Relaxed structures: HfPd6In

In HfPd6In, a fraction x of the Hf atoms was replaced by Zr. Every composition used one cell of 16 atoms with 2 of these sites, and the atoms and the lattice relaxed.

HfPd6In (P4/mmm), relaxed in PBEsol:
{"group": "P4/mmm", "cell": {"a": 3.965, "c": 7.923}, "sites": [["Hf", "1a", 0, 0, 0], ["In", "1b", 0, 0, 0.5], ["Pd", "1c", 0.5, 0.5, 0], ["Pd", "1d", 0.5, 0.5, 0.5], ["Pd", "4i", 0, 0.5, 0.2458]]}

HfPd6In (P4/mmm), relaxed in HSE06:
{"group": "P4/mmm", "cell": {"a": 3.995, "c": 7.983}, "sites": [["Hf", "1a", 0, 0, 0], ["In", "1b", 0, 0, 0.5], ["Pd", "1c", 0.5, 0.5, 0], ["Pd", "1d", 0.5, 0.5, 0.5], ["Pd", "4i", 0, 0.5, 0.2449]]}

HfPd6In (P4/mmm), relaxed in HSE12:
{"group": "P4/mmm", "cell": {"a": 3.992, "c": 7.975}, "sites": [["Hf", "1a", 0, 0, 0], ["In", "1b", 0, 0, 0.5], ["Pd", "1c", 0.5, 0.5, 0], ["Pd", "1d", 0.5, 0.5, 0.5], ["Pd", "4i", 0, 0.5, 0.2449]]}

HfZrPd12In2 (I4/mmm), relaxed in PBEsol:
{"group": "I4/mmm", "cell": {"a": 5.613, "c": 15.848}, "sites": [["Hf", "2b", 0, 0, 0.5], ["In", "4e", 0, 0, 0.2491], ["Pd", "4c", 0, 0.5, 0], ["Pd", "4d", 0, 0.5, 0.25], ["Pd", "16m", 0.2492, 0.2492, 0.3768], ["Zr", "2a", 0, 0, 0]]}

HfZrPd12In2 (I4/mmm), relaxed in HSE06:
{"group": "I4/mmm", "cell": {"a": 5.654, "c": 15.97}, "sites": [["Hf", "2b", 0, 0, 0.5], ["In", "4e", 0, 0, 0.2491], ["Pd", "4c", 0, 0.5, 0], ["Pd", "4d", 0, 0.5, 0.25], ["Pd", "16m", 0.2493, 0.2493, 0.3773], ["Zr", "2a", 0, 0, 0]]}

HfZrPd12In2 (I4/mmm), relaxed in HSE12:
{"group": "I4/mmm", "cell": {"a": 5.649, "c": 15.954}, "sites": [["Hf", "2b", 0, 0, 0.5], ["In", "4e", 0, 0, 0.2491], ["Pd", "4c", 0, 0.5, 0], ["Pd", "4d", 0, 0.5, 0.25], ["Pd", "16m", 0.2493, 0.2493, 0.3773], ["Zr", "2a", 0, 0, 0]]}

ZrPd6In (P4/mmm), relaxed in PBEsol:
{"group": "P4/mmm", "cell": {"a": 3.974, "c": 7.925}, "sites": [["In", "1b", 0, 0, 0.5], ["Pd", "1c", 0.5, 0.5, 0], ["Pd", "1d", 0.5, 0.5, 0.5], ["Pd", "4i", 0, 0.5, 0.247], ["Zr", "1a", 0, 0, 0]]}

ZrPd6In (P4/mmm), relaxed in HSE06:
{"group": "P4/mmm", "cell": {"a": 4.002, "c": 7.983}, "sites": [["In", "1b", 0, 0, 0.5], ["Pd", "1c", 0.5, 0.5, 0], ["Pd", "1d", 0.5, 0.5, 0.5], ["Pd", "4i", 0, 0.5, 0.2458], ["Zr", "1a", 0, 0, 0]]}

ZrPd6In (P4/mmm), relaxed in HSE12:
{"group": "P4/mmm", "cell": {"a": 3.998, "c": 7.975}, "sites": [["In", "1b", 0, 0, 0.5], ["Pd", "1c", 0.5, 0.5, 0], ["Pd", "1d", 0.5, 0.5, 0.5], ["Pd", "4i", 0, 0.5, 0.2459], ["Zr", "1a", 0, 0, 0]]}
